Relaxed structures: In5GaN6

In In5GaN6, every Ga atom was replaced by B, Al or Sc. Each began in the structure of In5GaN6, and the atoms and the lattice relaxed within its symmetry.

In5AlN6 (P31m), relaxed in LDA (VASP):
{"group": "P31m", "cell": {"a": 5.947, "c": 5.552}, "sites": [["Al", "1a", 0, 0, 0.9987], ["In", "2b", "1/3", "2/3", 0.0008], ["In", "3c", 0, 0.6764, 0.4986], ["N", "1a", 0, 0, 0.6597], ["N", "2b", "1/3", "2/3", 0.6154], ["N", "3c", 0, 0.6973, 0.1111]]}
